Relaxed structures: Sn4Ge9Si3

Biaxial strain was applied to Sn4Ge9Si3 in the (100) plane. Positive strain is tensile. Indices refer to the conventional cell of the ordered crystal (Cm). The atoms and the rest of the lattice relaxed, so that the only stress is the imposed one.

Sn4Ge9Si3 (Cm), relaxed in TPSS (VASP):
{"group": "Cm", "cell": {"a": 28.268, "b": 4.162, "c": 7.233, "beta": 104.66}, "sites": [["Ge", "2a", 0.0503, 0.5, 0.5504], ["Ge", "2a", 0.0788, 0, 0.7401], ["Ge", "2a", 0.0803, 0.5, 0.2549], ["Ge", "2a", 0.1698, 0, 0.8512], ["Ge", "2a", 0.2007, 0, 0.2078], ["Ge", "2a", 0.2939, 0, 0.2935], ["Ge", "2a", 0.3345, 0, 0.6456], ["Ge", "2a", 0.4471, 0.5, 0.9329], ["Ge", "2a", 0.4589, 0, 0.4714], ["Si", "2a", 0.1698, 0.5, 0.3251], ["Si", "2a", 0.3239, 0.5, 0.1751], ["Si", "2a", 0.4241, 0, 0.7458], ["Sn", "2a", 0.0439, 0, 0.0452], ["Sn", "2a", 0.201, 0.5, 0.6956], ["Sn", "2a", 0.303, 0.5, 0.8025], ["Sn", "2a", 0.4202, 0.5, 0.2629]]}

Sn4Ge9Si3 (Cm), -1% biaxial strain in the (100) plane, relaxed in PBE (GPAW):
{"group": "Cm", "cell": {"a": 28.439, "b": 4.136, "c": 7.183, "beta": 104.48}, "sites": [["Ge", "2a", 0.05, 0.5, 0.5502], ["Ge", "2a", 0.0789, 0, 0.7403], ["Ge", "2a", 0.0806, 0.5, 0.2554], ["Ge", "2a", 0.1694, 0, 0.8506], ["Ge", "2a", 0.201, 0, 0.2077], ["Ge", "2a", 0.2938, 0, 0.2935], ["Ge", "2a", 0.3347, 0, 0.646], ["Ge", "2a", 0.4476, 0.5, 0.9336], ["Ge", "2a", 0.459, 0, 0.471], ["Si", "2a", 0.1698, 0.5, 0.3251], ["Si", "2a", 0.3241, 0.5, 0.1751], ["Si", "2a", 0.4239, 0, 0.7458], ["Sn", "2a", 0.0438, 0, 0.0455], ["Sn", "2a", 0.2012, 0.5, 0.6957], ["Sn", "2a", 0.3025, 0.5, 0.8022], ["Sn", "2a", 0.4198, 0.5, 0.2624]]}

Sn4Ge9Si3 (Cm), -1% biaxial strain in the (100) plane, relaxed in TPSS (VASP):
{"group": "Cm", "cell": {"a": 28.36, "b": 4.12, "c": 7.161, "beta": 104.44}, "sites": [["Ge", "2a", 0.0503, 0.5, 0.5502], ["Ge", "2a", 0.079, 0, 0.7407], ["Ge", "2a", 0.0806, 0.5, 0.2548], ["Ge", "2a", 0.1695, 0, 0.8511], ["Ge", "2a", 0.2009, 0, 0.2082], ["Ge", "2a", 0.2935, 0, 0.2934], ["Ge", "2a", 0.335, 0, 0.6453], ["Ge", "2a", 0.4472, 0.5, 0.9334], ["Ge", "2a", 0.4594, 0, 0.4713], ["Si", "2a", 0.1696, 0.5, 0.3249], ["Si", "2a", 0.3239, 0.5, 0.1754], ["Si", "2a", 0.424, 0, 0.7453], ["Sn", "2a", 0.0434, 0, 0.0451], ["Sn", "2a", 0.2014, 0.5, 0.6959], ["Sn", "2a", 0.3027, 0.5, 0.8018], ["Sn", "2a", 0.4197, 0.5, 0.2633]]}

Sn4Ge9Si3 (Cm), -2% biaxial strain in the (100) plane, relaxed in PBE (GPAW):
{"group": "Cm", "cell": {"a": 28.536, "b": 4.094, "c": 7.11, "beta": 104.23}, "sites": [["Ge", "2a", 0.0499, 0.5, 0.5497], ["Ge", "2a", 0.0791, 0, 0.7406], ["Ge", "2a", 0.081, 0.5, 0.2552], ["Ge", "2a", 0.169, 0, 0.8504], ["Ge", "2a", 0.2012, 0, 0.2079], ["Ge", "2a", 0.2935, 0, 0.2936], ["Ge", "2a", 0.3351, 0, 0.6459], ["Ge", "2a", 0.4477, 0.5, 0.9344], ["Ge", "2a", 0.4595, 0, 0.4711], ["Si", "2a", 0.1696, 0.5, 0.3248], ["Si", "2a", 0.3242, 0.5, 0.1754], ["Si", "2a", 0.4238, 0, 0.7455], ["Sn", "2a", 0.0433, 0, 0.0451], ["Sn", "2a", 0.2015, 0.5, 0.6957], ["Sn", "2a", 0.3023, 0.5, 0.8017], ["Sn", "2a", 0.4193, 0.5, 0.2629]]}

Sn4Ge9Si3 (Cm), -2% biaxial strain in the (100) plane, relaxed in TPSS (VASP):
{"group": "Cm", "cell": {"a": 28.454, "b": 4.079, "c": 7.089, "beta": 104.2}, "sites": [["Ge", "2a", 0.0502, 0.5, 0.5498], ["Ge", "2a", 0.0792, 0, 0.7412], ["Ge", "2a", 0.0811, 0.5, 0.2546], ["Ge", "2a", 0.1691, 0, 0.851], ["Ge", "2a", 0.201, 0, 0.2084], ["Ge", "2a", 0.2932, 0, 0.2934], ["Ge", "2a", 0.3355, 0, 0.6449], ["Ge", "2a", 0.4472, 0.5, 0.9342], ["Ge", "2a", 0.4599, 0, 0.4714], ["Si", "2a", 0.1694, 0.5, 0.3246], ["Si", "2a", 0.3239, 0.5, 0.1757], ["Si", "2a", 0.424, 0, 0.7449], ["Sn", "2a", 0.0429, 0, 0.0449], ["Sn", "2a", 0.2017, 0.5, 0.696], ["Sn", "2a", 0.3026, 0.5, 0.8012], ["Sn", "2a", 0.4191, 0.5, 0.2638]]}

Sn4Ge9Si3 (Cm), -3% biaxial strain in the (100) plane, relaxed in PBE (GPAW):
{"group": "Cm", "cell": {"a": 28.632, "b": 4.053, "c": 7.037, "beta": 103.99}, "sites": [["Ge", "2a", 0.0499, 0.5, 0.5492], ["Ge", "2a", 0.0793, 0, 0.7411], ["Ge", "2a", 0.0814, 0.5, 0.255], ["Ge", "2a", 0.1686, 0, 0.8503], ["Ge", "2a", 0.2013, 0, 0.2082], ["Ge", "2a", 0.2932, 0, 0.2937], ["Ge", "2a", 0.3357, 0, 0.6456], ["Ge", "2a", 0.4477, 0.5, 0.9352], ["Ge", "2a", 0.46, 0, 0.4709], ["Si", "2a", 0.1694, 0.5, 0.3246], ["Si", "2a", 0.3242, 0.5, 0.1758], ["Si", "2a", 0.4238, 0, 0.7451], ["Sn", "2a", 0.0427, 0, 0.0449], ["Sn", "2a", 0.2019, 0.5, 0.6959], ["Sn", "2a", 0.3021, 0.5, 0.8011], ["Sn", "2a", 0.4187, 0.5, 0.2634]]}

Sn4Ge9Si3 (Cm), -3% biaxial strain in the (100) plane, relaxed in TPSS (VASP):
{"group": "Cm", "cell": {"a": 28.554, "b": 4.037, "c": 7.016, "beta": 103.95}, "sites": [["Ge", "2a", 0.0502, 0.5, 0.5491], ["Ge", "2a", 0.0794, 0, 0.7418], ["Ge", "2a", 0.0815, 0.5, 0.2543], ["Ge", "2a", 0.1687, 0, 0.8509], ["Ge", "2a", 0.2012, 0, 0.2087], ["Ge", "2a", 0.2929, 0, 0.2934], ["Ge", "2a", 0.3361, 0, 0.6445], ["Ge", "2a", 0.4472, 0.5, 0.9351], ["Ge", "2a", 0.4604, 0, 0.4712], ["Si", "2a", 0.1692, 0.5, 0.3244], ["Si", "2a", 0.3239, 0.5, 0.176], ["Si", "2a", 0.424, 0, 0.7445], ["Sn", "2a", 0.0422, 0, 0.0447], ["Sn", "2a", 0.2021, 0.5, 0.6962], ["Sn", "2a", 0.3024, 0.5, 0.8005], ["Sn", "2a", 0.4185, 0.5, 0.2646]]}

Sn4Ge9Si3 (Cm), -3% biaxial strain in the (100) plane, other dimensions held, relaxed in PBE (GPAW):
{"group": "Cm", "cell": {"a": 28.296, "b": 4.053, "c": 7.037, "beta": 104.26}, "sites": [["Ge", "2a", 0.0502, 0.5, 0.5499], ["Ge", "2a", 0.0792, 0, 0.7413], ["Ge", "2a", 0.0811, 0.5, 0.255], ["Ge", "2a", 0.169, 0, 0.8509], ["Ge", "2a", 0.2012, 0, 0.2084], ["Ge", "2a", 0.2932, 0, 0.293], ["Ge", "2a", 0.3354, 0, 0.6448], ["Ge", "2a", 0.4473, 0.5, 0.9348], ["Ge", "2a", 0.4599, 0, 0.4711], ["Si", "2a", 0.1696, 0.5, 0.3244], ["Si", "2a", 0.324, 0.5, 0.1756], ["Si", "2a", 0.4239, 0, 0.7451], ["Sn", "2a", 0.0428, 0, 0.0451], ["Sn", "2a", 0.2017, 0.5, 0.6958], ["Sn", "2a", 0.3025, 0.5, 0.8013], ["Sn", "2a", 0.419, 0.5, 0.2636]]}

Sn4Ge9Si3 (Cm), -3% biaxial strain in the (100) plane, other dimensions held, relaxed in TPSS (VASP):
{"group": "Cm", "cell": {"a": 28.214, "b": 4.037, "c": 7.016, "beta": 104.24}, "sites": [["Ge", "2a", 0.0506, 0.5, 0.5499], ["Ge", "2a", 0.0793, 0, 0.742], ["Ge", "2a", 0.0812, 0.5, 0.2543], ["Ge", "2a", 0.1691, 0, 0.8517], ["Ge", "2a", 0.2011, 0, 0.2091], ["Ge", "2a", 0.2928, 0, 0.2925], ["Ge", "2a", 0.3358, 0, 0.6435], ["Ge", "2a", 0.4467, 0.5, 0.9347], ["Ge", "2a", 0.4604, 0, 0.4715], ["Si", "2a", 0.1694, 0.5, 0.3243], ["Si", "2a", 0.3237, 0.5, 0.1756], ["Si", "2a", 0.4242, 0, 0.7445], ["Sn", "2a", 0.0423, 0, 0.0449], ["Sn", "2a", 0.2019, 0.5, 0.6962], ["Sn", "2a", 0.3028, 0.5, 0.8006], ["Sn", "2a", 0.4188, 0.5, 0.2648]]}
